Relaxed structures: KNaWO2F4

One point defect at a time was put into KNaWO2F4: O vacancy (site 1 of 2); W-on-Na antisite; Na-on-K antisite. The perfect cell has 36 atoms. Its lattice was held, and the atoms relaxed.

KNaWO2F4 (P4/nmm), relaxed in PBEsol:
{"group": "P4/nmm", "origin": 2, "cell": {"a": 6.014, "c": 8.306}, "sites": [["F", "8j", 0.0234, 0.0234, 0.2332], ["K", "2a", 0.25, 0.75, 0], ["Na", "2c", 0.25, 0.25, 0.7247], ["O", "2c", 0.25, 0.25, 0.0184], ["O", "2c", 0.25, 0.25, 0.4543], ["W", "2c", 0.25, 0.25, 0.241]]}

KNaWO2F4 (P4/nmm), relaxed in r2SCAN:
{"group": "P4/nmm", "origin": 2, "cell": {"a": 5.966, "c": 8.294}, "sites": [["F", "8j", 0.0216, 0.0216, 0.235], ["K", "2a", 0.25, 0.75, 0], ["Na", "2c", 0.25, 0.25, 0.7271], ["O", "2c", 0.25, 0.25, 0.021], ["O", "2c", 0.25, 0.25, 0.4563], ["W", "2c", 0.25, 0.25, 0.2435]]}

A neutral O vacancy (site 1 of 2) in KNaWO2F4 (P4/nmm), 36-atom cell, spin-polarized, relaxed in PBEsol:
35
Lattice="-6.0135 6.0135 0 -6.0135 -6.0135 0 6.0135 0 8.3064" pbc="T T T"
K -11.827 0.091 0.029
K -9.109 2.807 0.028
K -9.034 -2.807 0.15
O -5.815 2.803 0.147
O -6.005 -3.001 0.157
K -6.221 0.017 0.154
F -1.402 -1.604 1.622
F -7.436 -1.587 1.948
F -4.651 -1.598 1.921
F -1.405 1.643 1.903
F -7.468 1.684 1.926
F -4.692 4.464 1.926
F -4.647 -4.371 2
W -6.036 -2.983 2.017
W -6.048 3.043 1.974
Na -9.066 0.047 2.152
F -4.67 1.675 2.159
Na -3.031 0.028 2.396
O -6.158 3.145 3.74
O -6.075 -2.955 3.79
O -2.939 -0.061 4.553
F 1.915 1.066 5.533
Na 0.004 -3.006 5.99
Na 0.062 2.941 6.029
F -1.568 -4.811 6.194
F 1.852 -1.475 6.168
W -2.979 -0.031 6.312
F -4.369 1.343 6.325
F -4.337 -1.426 6.4
F -1.599 1.345 6.404
F -1.601 -1.394 6.474
W 3.029 -0.025 6.621
F -1.604 4.649 6.584
O -3.045 0.037 8.178
O 2.674 0.306 8.253

A neutral O vacancy (site 1 of 2) in KNaWO2F4 (P4/nmm), 36-atom cell, spin-polarized, relaxed in r2SCAN:
35
Lattice="-5.966 5.966 0 -5.966 -5.966 0 5.966 0 8.2943" pbc="T T T"
K -11.767 0.055 0.045
K -9.005 2.817 0.047
K -8.946 -2.81 0.147
K -6.141 -0.01 0.15
O -5.969 -2.965 0.162
O -5.808 2.83 0.155
F -1.401 -1.584 1.679
F -7.381 -1.571 1.947
F -4.573 -1.595 1.92
F -7.403 1.637 1.937
F -1.385 1.588 1.898
F -4.624 4.421 1.948
F -4.584 -4.365 1.999
W -5.974 -2.976 2.024
W -5.991 3.007 1.995
Na -8.973 0.024 2.142
F -4.611 1.633 2.118
Na -2.989 0.01 2.371
O -6.04 -2.921 3.789
O -6.095 3.1 3.756
O -2.929 -0.026 4.529
F 1.826 1.188 5.67
Na 0.002 -2.984 6.005
Na 0.056 2.922 6.024
F 1.753 -1.401 6.129
F -1.555 -4.756 6.155
W -2.962 -0.022 6.282
F -4.333 1.358 6.316
F -4.327 -1.397 6.361
F -1.607 -1.396 6.419
F -1.572 1.331 6.382
F -1.625 4.59 6.475
W 2.99 -0.006 6.599
O -3.015 0.028 8.141
O 2.728 0.244 8.254

A neutral W-on-Na antisite in KNaWO2F4 (P4/nmm), 36-atom cell, spin-polarized, relaxed in PBEsol:
{"group": "I4mm", "cell": {"a": 8.504, "c": 16.613}, "sites": [["F", "8d", 0, 0.2265, 0.6547], ["F", "8d", 0, 0.2286, 0.1102], ["F", "8d", 0, 0.2499, 0.872], ["F", "8d", 0, 0.2653, 0.3659], ["K", "8c", 0.2371, 0.2371, 0.2493], ["Na", "2a", 0, 0, 0.3969], ["Na", "4b", 0, 0.5, 0.1148], ["O", "2a", 0, 0, 0.2202], ["O", "2a", 0, 0, 0.5322], ["O", "2a", 0, 0, 0.7686], ["O", "2a", 0, 0, 0.9888], ["O", "4b", 0, 0.5, 0.2616], ["O", "4b", 0, 0.5, 0.4794], ["W", "2a", 0, 0, 0.1146], ["W", "2a", 0, 0, 0.6346], ["W", "2a", 0, 0, 0.8783], ["W", "4b", 0, 0.5, 0.373]]}

A neutral W-on-Na antisite in KNaWO2F4 (P4/nmm), 36-atom cell, spin-polarized, relaxed in r2SCAN (doubtful):
{"group": "I4mm", "cell": {"a": 8.437, "c": 16.589}, "sites": [["F", "8d", 0, 0.2279, 0.6533], ["F", "8d", 0, 0.2318, 0.112], ["F", "8d", 0, 0.2453, 0.873], ["F", "8d", 0, 0.2627, 0.3661], ["K", "8c", 0.2359, 0.2359, 0.2471], ["Na", "2a", 0, 0, 0.3936], ["Na", "4b", 0, 0.5, 0.1159], ["O", "2a", 0, 0, 0.2216], ["O", "2a", 0, 0, 0.529], ["O", "2a", 0, 0, 0.7692], ["O", "2a", 0, 0, 0.9887], ["O", "4b", 0, 0.5, 0.2626], ["O", "4b", 0, 0.5, 0.4803], ["W", "2a", 0, 0, 0.1164], ["W", "2a", 0, 0, 0.6309], ["W", "2a", 0, 0, 0.8786], ["W", "4b", 0, 0.5, 0.374]]}
